Relaxed structures: Co2Pt3Cu3

The amount of Ga in Co2Pt3Cu3 was varied, by putting it in place of one Co atom (next to 6 Co and 6 Cu) in cells of 32 and 16 atoms. In each cell the atoms and the lattice relaxed.

Co2Pt3Cu3 (R3m), spin-polarized, relaxed in r2SCAN:
{"group": "R3m", "cell": {"a": 2.653, "c": 51.862}, "sites": [["Co", "3a", 0, 0, 0.0003], ["Co", "3a", 0, 0, 0.2551], ["Cu", "3a", 0, 0, 0.3725], ["Cu", "3a", 0, 0, 0.6278], ["Cu", "3a", 0, 0, 0.7442], ["Pt", "3a", 0, 0, 0.119], ["Pt", "3a", 0, 0, 0.5], ["Pt", "3a", 0, 0, 0.8811]]}

Ga substituting for Co (next to 6 Co and 6 Cu) in Co2Pt3Cu3 (R3m), 12.5% Ga, spin-polarized, relaxed in PBEsol:
{"group": "R3m", "cell": {"a": 5.305, "c": 50.937}, "sites": [["Co", "3a", 0, 0, 0.7453], ["Co", "9b", 0.0005, 0.5003, 0.745], ["Co", "9b", 0.1674, 0.3348, 0.3334], ["Cu", "3a", 0, 0, 0.2554], ["Cu", "3a", 0, 0, 0.3724], ["Cu", "3a", 0, 0, 0.6278], ["Cu", "9b", 0.0043, 0.5021, 0.3729], ["Cu", "9b", 0.1669, 0.3338, 0.5889], ["Cu", "9b", 0.1687, 0.3374, 0.9609], ["Ga", "3a", 0, 0, 0.0002], ["Pt", "3a", 0, 0, 0.1191], ["Pt", "3a", 0, 0, 0.4996], ["Pt", "3a", 0, 0, 0.8802], ["Pt", "9b", 0, 0.5, 0.4996], ["Pt", "9b", 0, 0.5, 0.119], ["Pt", "9b", 0.1667, 0.3334, 0.2136]]}

Ga substituting for Co (next to 6 Co and 6 Cu) in Co2Pt3Cu3 (R3m), 12.5% Ga, spin-polarized, relaxed in r2SCAN:
{"group": "R3m", "cell": {"a": 5.328, "c": 51.699}, "sites": [["Co", "3a", 0, 0, 0.2547], ["Co", "9b", 0.1673, 0.3345, 0.3338], ["Co", "9b", 0.1677, 0.3354, 0.5882], ["Cu", "3a", 0, 0, 0.3731], ["Cu", "3a", 0, 0, 0.6274], ["Cu", "3a", 0, 0, 0.7445], ["Cu", "9b", 0.0017, 0.5009, 0.7445], ["Cu", "9b", 0.003, 0.5015, 0.3728], ["Cu", "9b", 0.1692, 0.3385, 0.9608], ["Ga", "3a", 0, 0, 0], ["Pt", "3a", 0, 0, 0.1195], ["Pt", "3a", 0, 0, 0.4999], ["Pt", "3a", 0, 0, 0.8806], ["Pt", "9b", 0.0001, 0.5, 0.4999], ["Pt", "9b", 0.1667, 0.3334, 0.4526], ["Pt", "9b", 0.1667, 0.3335, 0.2142]]}

Ga substituting for Co (next to 6 Co and 6 Cu) in Co2Pt3Cu3 (R3m), 25% Ga, spin-polarized, relaxed in PBEsol:
16
Lattice="1.3339 2.3104 0 -1.3339 2.3104 0 0 1.5403 33.9246" pbc="T T T"
Ga 0 0 0.004
Cu 0 1.54 2.085
Co 0 3.081 4.075
Pt 0 4.621 6.129
Pt 0 1.54 8.523
Pt 0 3.081 10.919
Cu 0 4.621 13.046
Cu 0 1.54 15.011
Co 0 3.081 16.967
Cu 0 4.621 18.932
Co 0 1.54 20.912
Pt 0 3.081 22.969
Pt 0 4.621 25.362
Pt 0 1.54 27.758
Cu 0 3.081 29.886
Cu 0 4.621 31.858

Ga substituting for Co (next to 6 Co and 6 Cu) in Co2Pt3Cu3 (R3m), 25% Ga, spin-polarized, relaxed in r2SCAN:
16
Lattice="1.339 2.3192 0 -1.339 2.3192 0 0 1.5461 34.4051" pbc="T T T"
Cu 0 1.546 2.08
Co 0 3.092 4.106
Pt 0 4.638 6.2
Pt 0 1.546 8.639
Pt 0 3.092 11.072
Cu 0 4.638 13.206
Cu 0 1.546 15.18
Co 0 3.092 17.183
Cu 0 4.638 19.201
Co 0 1.546 21.232
Pt 0 3.092 23.331
Pt 0 4.638 25.77
Pt 0 1.546 28.2
Cu 0 3.092 30.335
Cu 0 4.638 32.313
Ga 0 1.546 34.395
